Relaxed structures from a DFT study of interstitial Ag in ZrO2 (P42/nmc)

They can include metastable forms and reference structures, such as a clean host or a free molecule. Learned potentials proposed many of the starting structures, and made any amorphous part.

A periodic cell (AgO96Zr48, charge -1), relaxed in r2SCAN:
145
Lattice="0 -7.2017 10.4544 7.2017 -10.8025 0 7.2017 10.8025 0" pbc="T T T"
O 8.094 -6.298 0.238
O 4.519 -2.712 0.229
O 4.531 4.509 0.239
O 8.079 8.098 0.23
O 7.679 -9.897 0.32
O 4.444 -6.271 0.27
O 8.166 -2.731 0.303
O 11.652 -2.725 0.304
O 4.929 0.897 0.328
O 8.121 0.897 0.267
O 11.687 0.905 0.266
O 8.155 4.527 0.271
Zr 8.031 -8.034 1.324
Zr 4.506 -4.489 1.316
Zr 8.111 -4.52 1.328
Zr 11.704 -4.515 1.321
Zr 0.823 -0.965 1.311
Zr 4.586 -0.977 1.319
Zr 8.121 -0.911 1.298
Zr 11.693 -0.904 1.295
Ag 2.709 0.894 1.303
Zr 8.115 2.713 1.283
Zr 11.695 2.716 1.287
Zr 4.584 2.771 1.314
Zr 8.101 6.317 1.306
O 9.91 -7.709 2.309
O 2.701 -4.482 2.328
O 6.307 -4.507 2.335
O 2.703 -1.312 2.282
O 9.903 2.701 2.322
O 6.304 6.301 2.338
O 6.269 -8.08 2.375
O 9.91 -4.521 2.364
O 6.343 -0.925 2.38
O 9.907 -0.904 2.352
O 13.471 -0.909 2.381
O 6.339 2.71 2.377
O 4.494 -6.284 2.872
O 8.048 -6.249 2.903
O 0.836 -2.756 2.885
O 4.569 -2.761 2.887
O 8.119 -2.724 2.897
O 11.694 -2.717 2.897
O 8.111 0.893 2.869
O 11.698 0.907 2.869
O 8.112 4.515 2.872
O 4.568 4.552 2.9
O 8.089 -9.894 3.023
O 4.518 0.886 3.023
Zr 6.269 -9.907 3.942
Zr 2.704 -6.305 3.907
Zr 6.281 -6.3 3.93
Zr 9.912 -6.289 3.903
Zr 2.699 -2.712 3.884
Zr 6.325 -2.7 3.934
Zr 9.904 -2.704 3.932
Zr 13.483 -2.704 3.93
Zr 6.338 0.901 3.943
Zr 9.904 0.897 3.901
Zr 6.333 4.504 3.929
Zr 2.703 0.912 4.08
O 2.71 -4.529 4.927
O 9.909 2.694 4.915
O 6.31 -11.704 4.98
O 6.304 -8.106 4.983
O 9.898 -8.077 4.996
O 6.3 -4.5 4.967
O 9.899 -4.475 4.979
O 13.513 -4.502 4.968
O 2.705 -0.913 4.976
O 6.299 -0.896 4.981
O 9.907 -0.9 4.959
O 6.302 2.7 4.981
O 4.504 -9.91 5.481
O 4.515 -6.31 5.487
O 8.097 -6.295 5.505
O 11.695 -6.296 5.503
O 0.915 -2.701 5.484
O 4.504 -2.698 5.484
O 8.095 -2.695 5.507
O 11.712 -2.701 5.505
O 8.107 0.898 5.481
O 8.101 4.497 5.483
O 8.13 -9.9 5.579
O 4.475 0.91 5.579
Zr 4.533 -8.109 6.511
Zr 0.881 -4.496 6.505
Zr 4.525 -4.497 6.505
Zr 8.112 -4.502 6.541
Zr 11.693 -4.504 6.542
Zr 4.502 -0.914 6.549
Zr 8.102 -0.9 6.531
Zr 11.706 -0.903 6.53
Zr 8.077 2.697 6.514
Zr 8.103 -11.72 6.55
Zr 8.109 -8.078 6.566
Zr 11.698 -8.076 6.572
O 2.705 -8.072 7.481
O 2.701 -4.524 7.491
O 6.299 -11.707 7.575
O 9.902 -11.714 7.582
O 6.309 -8.089 7.589
O 9.902 -8.127 7.6
O 6.313 -4.498 7.571
O 9.904 -4.479 7.579
O 13.495 -4.513 7.57
O 6.307 -0.9 7.572
O 9.906 -0.89 7.558
O 6.297 2.703 7.586
O 8.096 -13.515 8.085
O 4.51 -9.893 8.077
O 0.878 -6.306 8.088
O 4.528 -6.298 8.092
O 8.136 -6.299 8.101
O 11.67 -6.306 8.099
O 4.507 -2.706 8.084
O 8.109 -2.678 8.108
O 11.698 -2.683 8.108
O 8.1 0.91 8.075
O 8.106 -9.924 8.151
O 4.5 0.878 8.151
Zr 2.703 -6.3 8.982
Zr 6.293 -13.483 9.13
Zr 2.705 -9.913 9.107
Zr 6.304 -9.925 9.139
Zr 2.701 -2.689 9.12
Zr 6.309 -2.683 9.129
Zr 6.306 0.885 9.139
Zr 9.905 -9.921 9.183
Zr 6.322 -6.307 9.181
Zr 9.902 -6.303 9.158
Zr 13.485 -6.294 9.178
Zr 9.901 -2.683 9.161
O 2.698 -8.103 10.039
O 2.72 -4.501 10.05
O 6.202 -15.233 10.178
O 6.307 -11.707 10.19
O 9.914 -11.737 10.195
O 6.405 -8.172 10.187
O 13.402 -8.164 10.184
O 9.91 -8.102 10.197
O 9.896 -4.497 10.175
O 6.405 -4.436 10.176
O 6.304 -0.901 10.188
O 9.895 -0.868 10.167

A periodic cell (AgO40Zr20, charge -1), relaxed in r2SCAN:
61
Lattice="3.6008 7.2017 -5.2272 3.6008 7.2017 5.2272 7.2017 -3.6008 -5.2272" pbc="T T T"
O 9.889 2.738 -8.234
O 8.051 4.398 -7.566
O 8.085 1.126 -7.363
O 11.701 7.122 -7.167
Zr 6.226 4.515 -6.582
Zr 9.893 4.531 -6.594
O 13.88 9.891 -5.72
O 6.334 2.708 -5.56
O 9.75 2.733 -5.623
O 6.114 6.308 -5.629
O 9.913 6.271 -5.363
O 4.489 4.384 -5.043
O 7.989 4.663 -5.042
O 8.023 8.062 -4.979
O 11.882 8.103 -4.765
O 7.993 0.905 -4.663
Zr 8.087 2.848 -4.115
Zr 4.497 6.282 -4.062
Zr 11.789 6.197 -4.001
Zr 8.093 9.965 -4.04
Zr 4.499 2.611 -3.946
Zr 8.078 -0.945 -3.826
Zr 8.241 6.327 -3.819
Zr 11.617 9.87 -3.726
O 9.966 3.186 -3.168
O 6.244 2.988 -3.034
O 6.31 6.399 -3.013
O 6.141 -1.002 -2.856
O 2.722 2.875 -2.874
O 6.41 9.727 -2.9
O 9.772 9.944 -2.882
O 10.102 6.376 -2.821
O 4.454 8.007 -2.457
O 7.995 11.769 -2.493
O 4.484 0.979 -2.385
O 4.507 4.688 -2.418
O 8.154 4.846 -2.282
O 8.169 7.981 -2.316
Ag 8.215 2.498 -1.483
Zr 6.27 8.006 -1.467
Zr 2.768 4.538 -1.384
Zr 6.271 4.504 -1.388
Zr 10.119 4.545 -1.389
Zr 6.254 0.759 -1.322
Zr 6.386 11.438 -1.258
Zr 2.756 0.946 -1.242
Zr 9.887 8.043 -1.213
O 6.059 2.686 -0.311
O 2.69 2.78 -0.265
O 6.351 6.285 -0.329
O 9.936 6.234 -0.214
O 6.392 9.697 -0.198
O 4.506 8.058 0.109
O 0.97 0.957 0.194
O 4.45 4.585 0.154
O 8.084 4.355 0.257
O 8.234 8.02 0.288
Zr 8.073 6.179 1.211
Zr 4.538 6.325 1.257
O 6.328 6.217 2.271
O 4.692 8.163 2.762

A periodic cell (AgO96Zr48, charge -1), relaxed in r2SCAN:
145
Lattice="0 -7.2017 10.4544 7.2017 -10.8025 0 7.2017 10.8025 0" pbc="T T T"
O 8.106 -6.313 0.273
O 4.618 -6.241 0.277
O 4.542 -2.689 0.272
O 8.109 -2.678 0.262
O 11.769 -2.741 0.28
O 4.397 0.835 0.278
O 11.804 0.811 0.285
O 0.909 0.883 0.287
O 4.405 4.539 0.275
O 8.114 8.05 0.297
O 8.266 0.892 0.441
O 8.195 4.454 0.414
Zr 8.096 -8.117 1.304
Zr 4.5 -4.48 1.317
Zr 8.098 -4.492 1.281
Zr 11.704 -4.516 1.33
Zr 11.712 -0.95 1.333
Zr 0.9 -0.933 1.299
Zr 4.498 -0.911 1.332
Zr 8.1 -0.931 1.337
Zr 4.473 2.687 1.299
Zr 11.72 2.691 1.262
Zr 8.102 6.277 1.34
Zr 8.076 2.678 1.516
O 6.305 -4.488 2.313
O 9.899 -4.495 2.311
O 9.932 2.693 2.347
O 6.328 -8.118 2.359
O 9.861 -8.12 2.368
O 2.709 -4.534 2.371
O 13.513 -0.952 2.356
O 2.697 -0.942 2.351
O 6.303 -0.896 2.376
O 9.91 -0.901 2.382
O 6.257 2.689 2.41
O 6.301 6.263 2.381
O 8.099 -9.949 2.88
O 4.514 -6.319 2.872
O 8.097 -6.285 2.876
O 0.904 -2.736 2.901
O 4.499 -2.712 2.886
O 8.104 -2.697 2.875
O 11.705 -2.715 2.889
O 4.488 0.885 2.889
O 11.718 0.887 2.883
O 4.486 4.485 2.88
O 8.094 0.933 2.986
O 8.096 4.452 2.978
Zr 6.313 -9.887 3.92
Zr 2.733 -6.3 3.938
Zr 6.303 -6.32 3.901
Zr 9.886 -6.317 3.909
Zr 2.701 -2.696 3.925
Zr 6.3 -2.689 3.915
Zr 9.902 -2.68 3.918
Zr 13.505 -2.69 3.928
Zr 2.683 0.909 3.926
Zr 9.932 0.892 3.949
Zr 6.273 0.899 3.973
Zr 6.269 4.511 3.953
O 6.333 -4.506 4.893
O 9.889 -4.5 4.883
O 6.297 -11.699 4.952
O 6.339 -8.102 4.961
O 9.899 -8.104 4.967
O 2.709 -4.501 4.971
O 13.506 -4.495 4.982
O 2.732 -0.906 4.953
O 6.293 -0.905 4.979
O 9.907 -0.895 4.979
O 6.307 2.711 4.996
O 9.904 2.703 4.967
O 4.504 -9.891 5.487
O 8.125 -9.933 5.478
O 4.504 -6.306 5.474
O 8.123 -6.304 5.51
O 11.705 -6.296 5.483
O 0.905 -2.697 5.501
O 4.515 -2.712 5.485
O 8.102 -2.672 5.477
O 11.713 -2.695 5.479
O 4.512 0.906 5.499
O 8.094 0.92 5.547
O 8.108 4.513 5.548
Zr 8.101 -4.476 6.416
Zr 8.111 -11.694 6.532
Zr 4.47 -8.105 6.539
Zr 11.743 -8.099 6.538
Zr 4.455 -4.506 6.515
Zr 11.743 -4.494 6.518
Zr 4.494 -0.905 6.526
Zr 11.745 -0.892 6.529
Zr 8.112 -8.114 6.562
Zr 0.895 -4.491 6.56
Zr 8.109 -0.889 6.585
Zr 8.096 2.707 6.554
O 9.933 -4.354 7.423
O 6.266 -4.515 7.453
O 9.902 -11.695 7.563
O 6.332 -11.646 7.555
O 6.241 -8.164 7.554
O 9.989 -8.172 7.571
O 2.69 -8.116 7.589
O 2.691 -4.499 7.592
O 13.513 -4.499 7.598
O 6.252 -0.863 7.575
O 9.972 -0.864 7.569
O 6.313 2.682 7.603
O 8.109 -13.502 8.113
O 4.501 -9.901 8.123
O 8.118 -9.888 8.096
O 0.901 -6.305 8.142
O 4.466 -6.318 8.083
O 11.734 -6.308 8.078
O 4.474 -2.696 8.087
O 11.785 -2.638 8.081
O 4.518 0.875 8.131
O 8.11 0.87 8.139
O 8.127 -6.77 8.19
O 8.11 -2.336 8.171
Zr 2.705 -9.916 9.149
Zr 6.312 -9.872 9.139
Zr 9.909 -9.926 9.12
Zr 6.247 -6.339 9.118
Zr 6.237 -2.679 9.134
Zr 10.026 -2.618 9.117
Zr 6.337 -13.505 9.179
Zr 9.994 -6.44 9.172
Zr 2.693 -6.327 9.179
Zr 13.513 -6.331 9.173
Ag 8.181 -4.527 9.196
Zr 2.698 -2.709 9.165
Zr 6.306 0.854 9.169
O 10.377 -4.507 10.062
O 6.328 -15.318 10.197
O 6.377 -11.676 10.152
O 9.861 -11.693 10.163
O 9.976 -8.174 10.235
O 2.654 -8.141 10.194
O 6.329 -8.078 10.223
O 13.574 -8.144 10.19
O 2.686 -4.511 10.196
O 5.944 -4.515 10.216
O 6.335 -0.948 10.227
O 9.957 -0.887 10.218

A periodic cell (AgO40Zr20, charge -1), relaxed in r2SCAN:
61
Lattice="3.6008 7.2017 -5.2272 3.6008 7.2017 5.2272 7.2017 -3.6008 -5.2272" pbc="T T T"
O 9.827 2.752 -8.244
O 8.007 4.394 -7.634
Zr 9.879 4.511 -6.649
Zr 6.246 4.506 -6.53
O 9.618 2.765 -5.666
O 6.334 2.644 -5.584
O 13.688 9.877 -5.645
O 6.258 6.325 -5.462
O 9.9 6.273 -5.519
O 8.014 4.597 -5.074
O 4.517 4.462 -5.026
O 8.191 0.841 -4.912
O 11.6 8.171 -4.936
O 8.127 8.132 -4.808
Zr 8.157 2.848 -4.065
Zr 4.406 6.28 -3.99
Zr 11.639 6.27 -3.974
Zr 8.211 -1.018 -3.881
Ag 6.157 0.839 -3.858
Zr 7.988 6.328 -3.888
Zr 11.458 9.967 -3.861
Zr 4.3 2.803 -3.848
O 6.224 -1.202 -2.991
O 9.876 2.675 -2.994
O 6.292 2.957 -2.994
O 6.192 6.164 -2.905
O 9.886 6.304 -2.948
O 2.559 2.751 -2.819
O 9.701 9.68 -2.839
O 6.353 9.869 -2.807
O 8.122 4.541 -2.478
O 4.372 4.499 -2.404
O 4.531 8.064 -2.384
O 11.636 8.137 -2.387
O 8.055 11.75 -2.4
O 7.995 0.795 -2.271
O 7.992 7.794 -2.179
O 4.525 1.228 -2.127
Zr 6.274 4.508 -1.469
Zr 9.89 4.496 -1.388
Zr 9.865 8.048 -1.446
Zr 6.233 11.734 -1.366
Zr 2.662 0.91 -1.282
Zr 2.597 4.51 -1.303
Zr 6.262 8.136 -1.208
Zr 6.253 0.926 -1.068
O 9.801 6.281 -0.354
O 6.16 2.785 -0.255
O 6.264 6.239 -0.285
O 2.691 2.698 -0.209
O 6.19 9.985 -0.219
O 8.201 4.315 0.009
O 4.224 4.655 0.122
O 0.898 0.914 0.219
O 4.471 8.056 0.224
O 7.729 8.112 0.465
Zr 4.495 2.959 1.205
Zr 7.879 5.947 1.186
Zr 4.671 6.256 1.365
O 6.381 6.493 2.501
O 4.495 8.109 2.826

A periodic cell (AgO40Zr20, charge +4, net moment 3 μB), relaxed in HSE06:
61
Lattice="3.6008 7.2017 -5.2272 3.6008 7.2017 5.2272 7.2017 -3.6008 -5.2272" pbc="T T T"
O 9.798 2.645 -8.029
O 8.051 4.521 -7.653
Zr 9.808 4.469 -6.56
Zr 6.316 4.429 -6.523
O 6.641 6.464 -5.704
O 9.894 2.665 -5.475
O 6.316 2.617 -5.434
O 9.856 6.253 -5.448
O 13.497 9.867 -5.427
O 8.176 0.786 -5.026
O 8.079 4.371 -5.046
O 4.621 4.537 -5.036
O 11.605 8.144 -5.026
O 8.458 8.087 -4.371
Ag 6.393 8.069 -4.338
Zr 8.094 2.59 -3.951
Zr 4.599 2.706 -3.959
Zr 11.672 6.363 -3.992
Zr 8.261 6.04 -3.914
Zr 4.28 6.199 -3.868
Zr 11.653 9.904 -3.934
Zr 8.24 10.125 -3.894
Zr 7.857 -0.903 -3.831
O 6.293 6.382 -3.076
O 2.701 2.653 -3.021
O 6.293 9.743 -3.033
O 6.181 -0.91 -2.798
O 9.835 2.632 -2.84
O 6.351 2.705 -2.839
O 9.938 6.287 -2.782
O 9.944 9.913 -2.771
O 8.076 0.783 -2.391
O 4.575 0.953 -2.425
O 4.497 4.519 -2.428
O 8.098 4.535 -2.406
O 11.749 8.021 -2.411
O 4.388 8.078 -2.378
O 8.09 11.667 -2.401
O 8.103 8.09 -1.928
Zr 2.668 0.887 -1.814
Zr 6.322 0.881 -1.288
Zr 2.731 4.459 -1.306
Zr 6.29 4.453 -1.324
Zr 9.868 4.504 -1.302
Zr 10.062 8.041 -1.296
Zr 6.293 11.76 -1.318
Zr 6.133 8.127 -1.216
O 2.993 2.499 -0.448
O 6.284 6.26 -0.375
O 6.219 9.985 -0.347
O 6.226 2.724 -0.223
O 9.87 6.289 -0.17
O 4.466 4.548 0.175
O 8.086 4.455 0.183
O 4.505 8.114 0.21
O 0.779 0.868 0.271
O 7.968 8.108 0.256
Zr 8.044 6.243 1.216
Zr 4.38 6.338 1.24
O 6.242 6.336 2.199
O 4.38 8.048 2.747

A periodic cell (AgO40Zr20, charge +3), relaxed in HSE06:
61
Lattice="3.6008 7.2017 -5.2272 3.6008 7.2017 5.2272 7.2017 -3.6008 -5.2272" pbc="T T T"
O 9.773 2.657 -7.986
O 8.067 4.516 -7.596
Zr 6.301 4.493 -6.533
Zr 9.887 4.503 -6.527
O 6.366 6.529 -5.693
O 6.273 2.69 -5.501
O 9.875 2.736 -5.406
O 9.904 6.3 -5.431
O 13.522 9.904 -5.368
O 8.097 0.932 -5.002
O 4.558 4.531 -5.034
O 8.033 4.494 -4.994
O 11.673 8.164 -5.032
O 8.264 8.097 -4.724
Ag 6.317 7.998 -4.398
Zr 4.632 2.701 -3.994
Zr 11.67 6.374 -4.017
Zr 8.25 10.099 -3.977
Zr 7.923 -0.765 -3.912
Zr 8.13 2.727 -3.934
Zr 11.656 9.92 -3.909
Zr 4.311 6.139 -3.754
Zr 8.268 6.145 -3.78
O 6.31 9.577 -3.167
O 6.279 6.015 -3.008
O 6.369 2.72 -2.865
O 6.272 -0.955 -2.805
O 9.869 2.638 -2.802
O 9.993 6.222 -2.791
O 9.897 9.901 -2.82
O 8.145 0.766 -2.388
O 4.625 0.931 -2.41
O 4.401 4.43 -2.397
O 8.166 4.485 -2.351
O 11.669 8.036 -2.405
O 8.07 11.628 -2.416
O 8.088 7.831 -2.229
O 4.485 7.875 -2.229
Zr 2.72 1.007 -1.82
Zr 6.267 4.521 -1.381
Zr 6.367 0.891 -1.308
Zr 9.893 4.484 -1.262
Zr 2.615 4.553 -1.287
Zr 9.868 8.068 -1.322
Zr 6.33 11.818 -1.265
Zr 6.294 8.085 -1.226
O 2.697 2.679 -0.562
O 6.274 9.959 -0.476
O 6.331 6.257 -0.305
O 6.242 2.714 -0.249
O 9.921 6.291 -0.19
O 8.11 4.467 0.232
O 4.468 4.566 0.182
O 4.535 8.121 0.29
O 8.074 8.095 0.285
O 0.766 0.874 0.488
Zr 8.085 6.249 1.258
Zr 4.428 6.347 1.283
O 6.309 9.791 2.055
O 6.283 6.31 2.248
O 4.421 7.999 2.854

A periodic cell (AgO40Zr20, charge +2, net moment 1 μB), relaxed in HSE06:
61
Lattice="3.6008 7.2017 -5.2272 3.6008 7.2017 5.2272 7.2017 -3.6008 -5.2272" pbc="T T T"
O 9.801 2.657 -8.045
O 8.069 4.501 -7.597
Zr 9.894 4.475 -6.56
Zr 6.309 4.518 -6.524
O 6.342 6.452 -5.645
O 6.269 2.694 -5.511
O 9.899 2.709 -5.459
O 9.921 6.241 -5.45
O 13.493 9.84 -5.451
O 8.103 0.922 -4.995
O 4.531 4.5 -5.04
O 8.07 4.471 -5.002
O 11.63 8.128 -4.997
O 8.348 8.099 -4.813
Ag 6.305 8.015 -4.194
Zr 4.581 2.708 -3.969
Zr 11.689 6.346 -3.978
Zr 8.236 10.061 -3.992
Zr 7.932 -0.777 -3.916
Zr 8.112 2.708 -3.928
Zr 4.317 6.148 -3.852
Zr 8.269 6.148 -3.85
Zr 11.659 9.914 -3.943
O 2.7 2.59 -3.055
O 6.283 5.992 -3.053
O 6.305 9.813 -3.056
O 9.879 2.619 -2.859
O 6.334 2.73 -2.885
O 9.899 9.878 -2.856
O 6.272 -0.958 -2.822
O 9.969 6.234 -2.809
O 8.084 0.819 -2.375
O 4.59 0.907 -2.393
O 4.404 4.446 -2.409
O 8.172 4.473 -2.363
O 11.68 8.034 -2.38
O 8.116 11.664 -2.418
O 4.525 7.93 -2.264
O 8.053 7.911 -2.274
Zr 2.718 0.947 -1.684
Zr 6.279 4.529 -1.421
Zr 6.315 11.743 -1.356
Zr 2.635 4.515 -1.297
Zr 9.861 8.101 -1.345
Zr 6.314 0.89 -1.245
Zr 9.91 4.499 -1.235
Zr 6.293 8.112 -1.177
O 2.723 2.656 -0.468
O 6.26 9.96 -0.363
O 6.296 2.756 -0.273
O 6.351 6.26 -0.328
O 9.885 6.345 -0.217
O 4.493 4.547 0.181
O 8.159 4.482 0.243
O 4.559 8.098 0.297
O 8.049 8.113 0.282
O 0.663 0.892 0.425
Zr 4.444 6.318 1.286
Zr 8.098 6.267 1.263
O 6.295 6.326 2.247
O 4.443 8.007 2.871

A periodic cell (AgO40Zr20, charge +1), relaxed in HSE06:
61
Lattice="3.6008 7.2017 -5.2272 3.6008 7.2017 5.2272 7.2017 -3.6008 -5.2272" pbc="T T T"
O 9.865 2.703 -8.087
O 8.105 4.528 -7.589
Zr 9.923 4.468 -6.558
Zr 6.335 4.52 -6.523
O 6.315 6.361 -5.62
O 6.277 2.702 -5.49
O 9.934 2.697 -5.492
O 13.482 9.84 -5.493
O 9.936 6.224 -5.45
O 8.109 0.935 -4.992
O 4.503 4.48 -5.037
O 8.102 4.462 -4.995
O 11.63 8.106 -4.964
O 8.372 8.095 -4.832
Zr 11.704 9.904 -3.958
Zr 7.969 -0.767 -3.901
Zr 4.532 2.718 -3.923
Zr 8.103 2.702 -3.893
Zr 4.366 6.169 -3.947
Zr 8.238 6.162 -3.904
Zr 11.691 6.332 -3.927
Ag 6.306 8.097 -3.924
Zr 8.24 10.038 -3.948
O 2.688 2.634 -2.962
O 6.297 6.03 -3.022
O 6.309 10.16 -3.01
O 9.901 2.623 -2.89
O 6.306 2.773 -2.886
O 9.941 9.897 -2.859
O 6.28 -0.901 -2.816
O 9.926 6.298 -2.815
O 8.042 0.923 -2.359
O 4.427 4.47 -2.402
O 8.169 4.473 -2.359
O 11.703 8.072 -2.36
O 8.18 11.733 -2.403
O 4.556 0.941 -2.32
O 4.564 8.087 -2.235
O 8.043 8.101 -2.23
Zr 2.698 0.898 -1.544
Zr 6.289 4.513 -1.41
Zr 6.321 11.698 -1.41
Zr 2.672 4.482 -1.296
Zr 9.885 8.134 -1.332
Zr 6.297 0.885 -1.213
Zr 9.911 4.518 -1.214
Zr 6.303 8.103 -1.08
O 2.705 2.64 -0.387
O 6.329 2.765 -0.266
O 6.347 6.25 -0.304
O 6.26 9.957 -0.299
O 9.873 6.379 -0.222
O 4.505 4.523 0.19
O 8.178 4.498 0.262
O 4.567 8.09 0.339
O 8.038 8.118 0.343
O 0.643 0.908 0.389
Zr 4.474 6.289 1.302
Zr 8.115 6.271 1.3
O 6.316 6.366 2.261
O 4.447 8.056 2.903

A periodic cell (AgO40Zr20, net moment 1 μB), relaxed in HSE06:
61
Lattice="3.6008 7.2017 -5.2272 3.6008 7.2017 5.2272 7.2017 -3.6008 -5.2272" pbc="T T T"
O 9.801 2.664 -8.072
O 8.074 4.506 -7.601
Zr 9.883 4.451 -6.564
Zr 6.332 4.495 -6.518
O 6.381 6.341 -5.647
O 6.229 2.681 -5.51
O 9.97 2.688 -5.479
O 13.402 9.816 -5.482
O 9.923 6.175 -5.426
O 8.126 0.947 -5.02
O 8.098 4.41 -4.999
O 4.487 4.499 -5.042
O 11.588 8.061 -4.949
O 8.374 8.064 -4.843
Zr 11.659 9.888 -3.993
Zr 8.194 9.988 -3.956
Zr 8.033 -0.831 -3.918
Zr 8.107 2.649 -3.871
Zr 4.52 2.713 -3.948
Zr 8.212 6.115 -3.912
Zr 4.308 6.183 -3.917
Zr 11.677 6.296 -3.9
Ag 6.285 8.067 -3.942
O 2.692 2.604 -2.975
O 6.274 5.997 -3.048
O 6.35 10.302 -2.993
O 9.912 2.652 -2.875
O 6.288 2.812 -2.929
O 9.912 9.866 -2.874
O 6.286 -0.965 -2.771
O 9.898 6.267 -2.811
O 4.392 4.465 -2.402
O 8.139 4.465 -2.358
O 11.677 8.015 -2.36
O 8.221 11.794 -2.402
O 4.589 0.947 -2.34
O 8.029 0.974 -2.347
O 4.52 8.001 -2.224
O 8.027 8.098 -2.245
Zr 2.73 0.887 -1.552
Zr 6.262 4.482 -1.429
Zr 6.338 11.686 -1.412
Zr 2.636 4.488 -1.282
Zr 9.87 8.108 -1.329
Zr 6.309 0.823 -1.205
Zr 9.902 4.493 -1.221
Zr 6.283 8.078 -1.094
O 2.705 2.646 -0.404
O 6.335 2.728 -0.293
O 6.316 6.228 -0.332
O 6.258 9.944 -0.303
O 9.837 6.368 -0.221
O 4.507 4.492 0.195
O 8.145 4.492 0.263
O 8.014 8.099 0.329
O 0.526 0.841 0.362
O 4.592 8.077 0.351
Zr 4.488 6.259 1.293
Zr 8.165 6.263 1.308
O 6.341 6.418 2.227
O 4.46 8.069 2.914

A periodic cell (AgO40Zr20, charge -1), relaxed in HSE06:
61
Lattice="3.6008 7.2017 -5.2272 3.6008 7.2017 5.2272 7.2017 -3.6008 -5.2272" pbc="T T T"
O 9.928 2.917 -8.109
O 8.086 4.607 -7.436
Zr 10.085 4.567 -6.728
Zr 6.342 4.382 -6.319
O 6.338 6.359 -5.571
O 13.885 9.903 -5.63
O 9.68 6.201 -5.508
O 6.333 2.497 -5.374
O 9.902 2.97 -5.442
O 7.917 8.303 -5.115
O 4.791 4.449 -4.844
O 8.334 1.008 -4.677
O 7.794 4.513 -4.706
O 10.512 8.108 -4.401
Zr 8.178 -0.923 -4.086
Zr 8.017 6.49 -4.102
Zr 4.554 2.436 -4.03
Zr 4.566 6.37 -4.027
Zr 11.386 6.229 -3.891
Zr 8.197 9.999 -3.886
Zr 11.554 9.893 -3.826
Zr 8.028 2.776 -3.72
O 6.347 10.192 -3.099
O 6.434 -0.917 -2.895
O 9.917 2.64 -2.914
O 6.335 6.221 -2.89
O 6.178 2.689 -2.754
O 9.637 6.183 -2.777
O 9.86 9.972 -2.651
O 8.043 8.143 -2.55
O 4.688 8.154 -2.531
O 4.584 0.821 -2.411
O 8.292 11.86 -2.408
O 4.3 4.53 -2.325
O 8.026 4.216 -2.083
O 11.659 8.125 -2.117
O 8.076 1.061 -1.902
Zr 2.664 0.963 -1.484
Zr 6.454 11.725 -1.505
Zr 6.101 4.529 -1.421
Zr 9.771 8.032 -1.396
Zr 6.351 8.013 -1.303
Zr 9.847 4.489 -1.247
Zr 6.233 1.017 -1.144
Zr 2.621 4.734 -1.077
O 2.498 2.79 -0.558
O 6.881 9.829 -0.643
O 6.211 6.232 -0.294
O 10.128 6.339 -0.297
O 6.268 2.946 -0.127
O 1.028 0.913 0.147
O 8.146 7.857 0.138
O 4.586 8.256 0.053
O 4.334 4.57 0.272
O 8.394 4.488 0.439
Ag 6.111 11.555 1.143
Zr 4.515 6.39 1.294
Zr 8.164 6.228 1.442
O 6.285 9.444 2
O 6.31 6.521 2.227
O 4.355 8.128 2.746

A periodic cell (AgO40Zr20, charge +3, net moment 2 μB), relaxed in HSE06:
61
Lattice="3.6008 7.2017 -5.2272 3.6008 7.2017 5.2272 7.2017 -3.6008 -5.2272" pbc="T T T"
O 9.797 2.626 -7.987
O 8.078 4.521 -7.587
Zr 6.319 4.477 -6.498
Zr 9.879 4.482 -6.525
O 6.356 6.469 -5.721
O 6.297 2.669 -5.443
O 9.892 2.7 -5.433
O 9.916 6.247 -5.407
O 13.494 9.846 -5.404
O 8.156 0.881 -4.959
O 4.562 4.507 -4.995
O 8.049 4.478 -4.973
O 11.631 8.125 -4.976
O 8.352 8.096 -4.784
Ag 6.298 8.061 -4.351
Zr 4.604 2.69 -3.953
Zr 11.697 6.333 -3.971
Zr 8.098 2.686 -3.925
Zr 11.672 9.896 -3.902
Zr 8.263 10.032 -3.87
Zr 7.897 -0.807 -3.842
Zr 4.283 6.159 -3.829
Zr 8.302 6.173 -3.843
O 6.285 6.327 -3.111
O 6.294 9.767 -3.057
O 2.718 2.67 -3.016
O 6.227 -0.91 -2.774
O 6.35 2.724 -2.823
O 9.843 2.657 -2.81
O 9.97 6.254 -2.773
O 9.942 9.922 -2.774
O 4.598 0.942 -2.418
O 4.475 4.519 -2.367
O 8.106 4.56 -2.35
O 8.098 11.655 -2.372
O 8.092 0.801 -2.343
O 4.458 8.031 -2.268
O 8.11 8.033 -2.267
O 11.689 8.03 -2.343
Zr 2.702 0.894 -1.813
Zr 2.65 4.487 -1.271
Zr 6.282 4.451 -1.318
Zr 9.88 8.08 -1.302
Zr 6.308 11.743 -1.301
Zr 6.315 0.879 -1.244
Zr 9.879 4.493 -1.25
Zr 6.287 8.1 -1.227
O 2.702 2.506 -0.449
O 6.332 6.24 -0.372
O 6.261 9.949 -0.354
O 6.285 2.737 -0.194
O 9.876 6.322 -0.175
O 4.433 4.489 0.234
O 8.143 4.456 0.243
O 4.567 8.087 0.289
O 8.027 8.104 0.282
O 0.651 0.876 0.435
Zr 8.093 6.253 1.247
Zr 4.39 6.303 1.274
O 6.272 6.321 2.194
O 4.406 8.03 2.823
